Hexagonal Ag6In2BiSb from first principles

Ag6In2BiSb was modelled from Ni6In2BiSb (P-6m2; itself made from Ni3InSb by substitution) by replacing Ni by Ag.

VASP relaxed the cell in r2SCAN, with PBE PAW potentials (Ag, In_d, Sb, Bi_d), a 500 eV cutoff, Gaussian smearing of 0.1 eV. A copy was also relaxed with PBEsol (VASP), the machine-learned potential MACE-MPA-0 and optPBE-vdW (VASP).

Computing times, on virtual CPUs of a shared Intel Xeon server
Method | k-points | One run
r2SCAN (VASP) | 8×8×3 | not given
r2SCAN (GPAW) | 8×8×3 | 13 min on 8 CPUs
PBEsol (VASP) | 8×8×3 | not given
optPBE-vdW (VASP) | 8×8×3 | not given
revTPSS (VASP) | 8×8×3 | not given
MACE-MPA-0 | n/a | under 1 s on 1 CPU
One run is the wall time to compute the 10-atom cell from scratch, at fixed geometry with those k-points, plus any analysis of its bands, orbitals and charges, which differs between methods.

A machine-learned potential finds that this structure, once disturbed, distorts and gains at least 42 meV per atom. optPBE-vdW is a nonlocal van der Waals functional whose exchange was fitted to molecular dimers. The density of states is a broadened average over interpolated bands, and can be 20% or more from the value at the Fermi level itself.

{"space_group": "P-6m2 (No. 187)", "abc_angstrom": [4.75, 4.75, 11.747], "angles": [90, 90, 120], "sites": [["Ag", "2g", 0, 0, 0.1361], ["Ag", "1e", 0.6667, 0.3333, 0], ["Ag", "2g", 0, 0, 0.3714], ["Ag", "1f", 0.6667, 0.3333, 0.5], ["In", "2i", 0.6667, 0.3333, 0.2506], ["Sb", "1d", 0.3333, 0.6667, 0.5], ["Bi", "1c", 0.3333, 0.6667, 0]]}

Property | r2SCAN | PBEsol | MACE-MPA-0 | optPBE-vdW
Formation energy (eV/atom) | 0.136 | 0.125 | 0.096 | 0.127
Volume per atom (Å³) | 22.95 | 22.03 | 23.73 | 24.10
Density of states at E_F (states/eV per atom) | 0.36 | 0.42 | n/a | 0.41

It has no band gap in r2SCAN.

At 0 K, MACE-MPA-0 finds it unstable, with imaginary vibration at the zone centre (down to 34i cm⁻¹). In r2SCAN it is unstable against its elements.